Relaxed structures: V2O5

In V2O5, one V atom in 8 was replaced by Al, Ni or Zn. All runs used one cell of 28 atoms, in which the atoms and the lattice relaxed.

Al substituting for V in V2O5 (Pmmn), 1 in 8, spin-polarized, relaxed in r2SCAN:
28
Lattice="-3.5241 0.0251 4.206 3.5241 0.0251 4.206 0 11.628 0.0636" pbc="T T T"
O -0.005 7.919 0.11
O 0.243 1.734 2.199
O -1.762 4.192 2.172
O 1.762 7.559 2.169
O 0.009 9.931 2.267
V 0.047 1.736 3.767
V -0.005 9.926 3.843
O -1.762 2.181 3.971
Al -1.762 4.064 4.048
O 0.079 3.75 4.175
O 3.445 3.75 4.175
O 1.762 5.82 4.283
O 0.005 7.944 4.316
O -1.762 9.522 4.283
O 1.762 9.543 4.318
O -3.488 11.65 4.265
O -0.036 11.65 4.265
O 1.762 2.086 4.408
O -1.762 5.84 4.423
V 1.762 4.139 4.737
V -1.762 7.534 4.796
V 1.762 7.558 4.751
O -1.762 4.212 5.957
O 1.762 7.478 6.327
O -0.243 1.759 6.405
O -0.009 9.956 6.473
V -0.047 1.761 7.973
V 0.005 9.952 8.049

Al substituting for V in V2O5 (Pmmn), 1 in 8, spin-polarized, relaxed in PBEsol:
28
Lattice="-3.5369 0.0275 4.1133 3.5369 0.0275 4.1133 0 11.6525 0.0687" pbc="T T T"
O -0.002 7.943 0.114
O 0.216 1.747 2.114
O -1.768 4.216 2.131
O 1.768 7.605 2.166
O 0.013 9.949 2.188
V 0.04 1.745 3.693
V -0.005 9.946 3.772
O -1.768 2.176 3.895
Al -1.768 4.074 4.015
O 0.068 3.759 4.1
O 3.468 3.759 4.1
O 1.768 5.84 4.159
O 0.002 7.97 4.227
O -1.768 9.552 4.18
O 1.768 9.56 4.226
O -3.517 11.679 4.168
O -0.019 11.679 4.168
O 1.768 2.116 4.286
O -1.768 5.864 4.37
V 1.768 4.156 4.605
V 1.768 7.578 4.626
V -1.768 7.557 4.691
O -1.768 4.14 5.896
O -0.216 1.774 6.228
O 1.768 7.478 6.209
O -0.013 9.977 6.301
V -0.04 1.772 7.806
V 0.005 9.974 7.885

Al substituting for V in V2O5 (Pmmn), 1 in 8, spin-polarized, relaxed in r2SCAN+rVV10:
28
Lattice="-3.5252 0.0276 4.1046 3.5252 0.0276 4.1046 0 11.6374 0.0689" pbc="T T T"
O -0.002 7.924 0.113
O 0.24 1.748 2.105
O -1.763 4.227 2.123
O -1.763 7.428 2.107
O 1.763 7.604 2.162
O 0.026 9.934 2.182
V 0.045 1.743 3.677
V -0.003 9.937 3.761
O -1.763 2.18 3.87
Al -1.763 4.064 3.988
O -3.495 0.027 4.094
O -0.03 0.027 4.094
O 0.07 3.755 4.08
O 3.456 3.755 4.08
O 1.763 5.836 4.137
O 0.002 7.952 4.217
O -1.763 9.535 4.169
O 1.763 9.551 4.237
O 1.763 2.1 4.3
O -1.763 5.837 4.378
V 1.763 4.156 4.592
V 1.763 7.562 4.632
V -1.763 7.541 4.686
O -1.763 4.163 5.899
O -0.24 1.775 6.209
O -0.026 9.961 6.286
V -0.045 1.77 7.782
V 0.003 9.965 7.866

Ni substituting for V in V2O5 (Pmmn), 1 in 8, spin-polarized, relaxed in r2SCAN:
28
Lattice="-3.5276 0.0057 4.2376 3.5276 0.0057 4.2376 0 11.5896 0.0115" pbc="T T T"
O 0.09 1.699 2.223
O -1.764 4.051 2.226
O 0.007 9.903 2.232
V 0.034 1.717 3.797
V -0.014 9.874 3.805
O -1.764 5.83 4.133
O -3.471 0.019 4.243
O -0.057 0.019 4.243
O -1.764 2.175 4.189
O 0.071 3.726 4.205
O 3.457 3.726 4.205
O 1.764 2.095 4.336
Ni -1.764 4.025 4.252
O 0.024 7.91 4.272
O 3.504 7.91 4.272
O -1.764 9.488 4.256
O 1.764 9.532 4.273
O 1.764 5.783 4.427
V -1.764 7.424 4.702
V 1.764 4.114 4.845
V 1.764 7.569 4.765
O -1.764 4.08 5.986
O -1.764 7.359 6.283
O 1.764 7.597 6.336
O -0.09 1.705 6.461
O -0.007 9.909 6.469
V -0.034 1.722 8.035
V 0.014 9.88 8.043

Ni substituting for V in V2O5 (Pmmn), 1 in 8, spin-polarized, relaxed in r2SCAN+rVV10:
28
Lattice="-3.5267 0.0063 4.136 3.5267 0.0063 4.136 0 11.6009 0.013" pbc="T T T"
O -0.016 7.91 0.03
O 0.068 1.716 2.131
O -0.012 9.904 2.136
O -1.763 4.067 2.197
V 0.031 1.719 3.71
V -0.018 9.881 3.714
O -3.473 0.019 4.131
O -0.054 0.019 4.131
O -1.763 2.176 4.111
O 0.066 3.73 4.109
O 3.461 3.73 4.109
O -1.763 5.83 4.077
O 1.763 2.102 4.221
Ni -1.763 4.026 4.181
O 0.016 7.917 4.166
O -1.763 9.504 4.166
O 1.763 9.534 4.154
O 1.763 5.786 4.291
V -1.763 7.434 4.604
V 1.763 7.57 4.626
V 1.763 4.123 4.714
O -1.763 4.066 5.915
O -1.763 7.407 6.191
O 1.763 7.588 6.201
O -0.068 1.722 6.267
O 0.012 9.91 6.272
V -0.031 1.725 7.846
V 0.018 9.887 7.85

Zn substituting for V in V2O5 (Pmmn), 1 in 8, spin-polarized, relaxed in r2SCAN:
28
Lattice="-3.53 0.0868 4.1492 3.53 0.0868 4.1492 0 11.9091 0.2432" pbc="T T T"
O -0.004 8.147 0.308
O 0.047 1.776 2.118
O -1.765 7.597 2.295
O 1.765 7.91 2.362
O 0.07 10.208 2.398
V 0.021 1.768 3.703
O 0.201 3.863 3.959
Zn -1.765 4.308 4.022
V -0.008 10.232 3.974
O -1.765 2.266 4.089
O 1.765 1.911 4.171
O 1.765 6.178 4.257
O -1.765 9.785 4.342
O -3.39 11.948 4.349
O -0.14 11.948 4.349
V 1.765 4.487 4.542
O 0.004 8.234 4.457
O 1.765 9.855 4.498
O -1.765 6.093 4.757
V -1.765 7.817 4.938
V 1.765 7.886 4.874
O 1.765 4.389 6.163
O -0.047 1.863 6.268
O -1.765 4.357 6.301
O -0.07 10.295 6.547
V -0.021 1.855 7.852
O -0.201 3.949 8.108
V 0.008 10.319 8.123

Zn substituting for V in V2O5 (Pmmn), 1 in 8, spin-polarized, relaxed in PBEsol:
28
Lattice="-3.5452 0.0626 3.9276 3.5452 0.0626 3.9276 0 12.1606 0.1555" pbc="T T T"
O -0.006 8.357 0.196
O -0.05 1.813 1.935
O 1.773 4.396 2.124
O -1.773 7.848 2.148
O 0.069 10.397 2.119
O 1.773 8.071 2.199
V -0.001 1.749 3.543
V -0.013 10.435 3.714
O 1.773 1.808 3.833
O 0.216 3.835 3.839
O 3.329 3.835 3.839
O -1.773 2.225 3.929
Zn -1.773 4.34 3.988
O 1.773 6.299 4.008
O -1.773 9.986 4.013
O -3.397 12.165 4.02
O -0.148 12.165 4.02
O 0.006 8.419 4.124
O 1.773 10.041 4.166
V 1.773 4.582 4.269
O -1.773 6.271 4.346
V -1.773 7.947 4.525
V 1.773 8.037 4.479
O 0.05 1.876 5.862
O 1.773 4.497 5.906
O -0.069 10.46 6.047
V 0.001 1.812 7.47
V 0.013 10.497 7.641

Zn substituting for V in V2O5 (Pmmn), 1 in 8, spin-polarized, relaxed in r2SCAN+rVV10:
28
Lattice="-3.5309 0.083 4.0278 3.5309 0.083 4.0278 0 11.9697 0.2237" pbc="T T T"
O -0.011 8.199 0.283
O -0.034 1.795 2.005
O 1.765 4.279 2.13
O -1.765 7.635 2.273
O 1.765 7.973 2.292
O 0.131 10.255 2.274
V 0.006 1.759 3.595
O 0.218 3.851 3.871
O 3.313 3.851 3.871
V -0.003 10.285 3.852
O 1.765 1.844 3.962
O -1.765 2.277 4.021
Zn -1.765 4.3 3.992
O 1.765 6.228 4.112
O -1.765 9.816 4.138
O -3.352 12.001 4.197
O -0.179 12.001 4.197
O 0.011 8.282 4.31
V 1.765 4.539 4.407
O 1.765 9.914 4.399
O -1.765 6.127 4.616
V -1.765 7.851 4.745
V 1.765 7.933 4.725
O 0.034 1.878 6.033
O 1.765 4.447 6.031
O -0.131 10.338 6.301
V -0.006 1.842 7.623
V 0.003 10.368 7.879
